Computed properties of TiPtS3Se (Pm)

This crystal was modelled from SnPtS3Se (Pm; itself made from PtS2 by substitution) by replacing Sn by Zr, then replacing Zr by Ti.

How was it computed?
The geometry is from r2SCAN+rVV10 (VASP, 500 eV cutoff) under symmetry constraints. Single-point runs followed with the hybrid HSE06 (VASP). Values from rev-vdW-DF2 (VASP) follow a separate relaxation.

Computing times, on virtual CPUs of a shared AMD EPYC server
Method | k-points | One run
r2SCAN+rVV10 (VASP) | 4×7×4 | not given
rev-vdW-DF2 (VASP) | 4×7×4 | not given
r2SCAN (GPAW) | 4×7×4 | 2.5 min on 4 CPUs
SCAN+rVV10 (VASP) | 4×7×4 | not given
HSE06 (VASP) | 3×4×3 | not given
RPA@r2SCAN (VASP) | n/a | not given
One run is the wall time to compute the 6-atom cell from scratch, at fixed geometry with those k-points, plus any analysis of its bands, orbitals and charges, which differs between methods. The RPA's time for a cell covers about twenty starts of its program, on the primitive cell and several k-meshes, which count as one run.

Spin-orbit coupling is left out of the properties listed below, though the crystal holds Pt. The formation energy's elemental references include the S8 molecule.

Where are the atoms?
The crystal is monoclinic (Pm). Its primitive cell in JSON:
{"lattice_angstrom": [[5.83, 0.0, -0.1117], [0.0, 3.5097, 0.0], [-0.1382, 0.0, 5.8569]], "species": ["S", "S", "S", "Se", "Ti", "Pt"], "fractional": [[0.255, 0.5, 0.1656], [0.7832, 0.5, 0.819], [0.7362, 0.0, 0.3288], [0.235, 0.0, 0.6649], [0.9969, 0.0, 0.0446], [0.9938, 0.5, 0.477]]}

What is known of its stability?
At 0 K, rev-vdW-DF2 finds no imaginary vibration at the zone centre. The RPA's numerical error is about 5 meV per atom in a crystal with a clear gap and 15 in one without, or at times three times that, so it doesn't resolve smaller differences. In RPA@r2SCAN (VASP), at the r2SCAN+rVV10 geometry, this crystal's formation energy from the elements is −0.912 eV/atom.

What does the calculation predict?
Method | Band gap (eV) | Formation energy (eV/atom) | Volume per atom (Å³) | Bulk modulus (GPa)
r2SCAN+rVV10 | 0.67 | −0.967 | 19.96 | 41
HSE06 | 1.17 | n/a | n/a | n/a
rev-vdW-DF2 | 0.27 | −0.891 | 19.57 | 42

In r2SCAN+rVV10 the gap is indirect; the valence edge is mainly S p and Se p; the conduction edge is mainly Pt d and S p. The hybrid MN12-SX in the program VASP has no result, as it failed a test of convergence. The tight-binding model GFN1-xTB has no result, as it relaxes the crystal to another structure.